Crystal record: AgCuSn (P3m1)

AgCuSn was derived from AgCuAl (P3m1; itself made from Ag by substitution) by replacing Al by Sn.

Method
GPAW relaxed the cell in PBEsol, with GPAW's PBE PAW data sets, plane waves to 550 eV, Gaussian smearing of 0.1 eV. A copy was also relaxed with the machine-learned potential MACE-MPA-0 and PBE (VASP).

Computing times, on virtual CPUs of a shared server
Method | k-points | One run
PBEsol (GPAW) | 14×14×6 | 2.6 min on 2 CPUs
PBE (VASP) | 14×14×6 | not given
r2SCAN+rVV10 (VASP) | 14×14×6 | not given
MACE-MPA-0 | n/a | under 1 s on 1 CPU
One run is the wall time to compute the 3-atom cell from scratch, at fixed geometry with those k-points, plus any analysis of its bands, orbitals and charges, which differs between methods.

A machine-learned potential finds that this structure, once disturbed, distorts and gains at least 104 meV per atom. The density of states is a broadened average over interpolated bands, and can be 20% or more from the value at the Fermi level itself. The Fermi velocity is from interpolated bands, which at times puts it 10 to 20% too low.

Structure
The crystal is trigonal (P3m1). Its primitive cell in extended XYZ format, in Å:
3
Lattice="0 1.5413 -2.6695 0 1.5413 2.6695 6.4713 0 0" pbc="T T T"
Sn 0.117 0 0
Cu 2.189 1.541 0.89
Ag 4.166 1.541 -0.89

Properties
Property | Method and value
Formation energy (eV/atom) | PBEsol gives 0.160, MACE-MPA-0 gives 0.161, PBE gives 0.171
Volume per atom (Å³) | PBEsol gives 17.75, MACE-MPA-0 gives 19.05, PBE gives 18.98
Bulk modulus (GPa) | MACE-MPA-0 gives 64
Density of states at E_F (states/eV per atom) | PBEsol gives 0.33, PBE gives 0.34
Mean Fermi velocity (10⁵ m/s) | PBEsol gives 9.7, PBE gives 9.7

It has no band gap in PBEsol. With 19×19×7 k-points in place of 14×14×6, PBEsol gives a mean Fermi velocity of 10.6 × 10⁵ m/s.

Stability
At 0 K, MACE-MPA-0 finds it unstable, with imaginary vibration in a supercell of 12 atoms (down to 51i cm⁻¹). In PBEsol it is unstable against its elements.